Relaxed structures: CrMn3O8

In CrMn3O8, every Cr atom was replaced by Ti, V or W. Each began in the structure of CrMn3O8, and the atoms and the lattice relaxed within its symmetry.

VMn3O8 (C2/m), spin-polarized, relaxed in PBE (VASP) (doubtful):
{"group": "C2/m", "cell": {"a": 8.976, "b": 5.702, "c": 4.494, "beta": 90.37}, "sites": [["Mn", "2d", 0, 0.5, 0.5], ["Mn", "4e", 0.25, 0.25, 0], ["O", "4i", 0.1508, 0.5, 0.8035], ["O", "4i", 0.1519, 0, 0.8048], ["O", "8j", 0.0986, 0.248, 0.3047], ["V", "2c", 0, 0, 0.5]]}
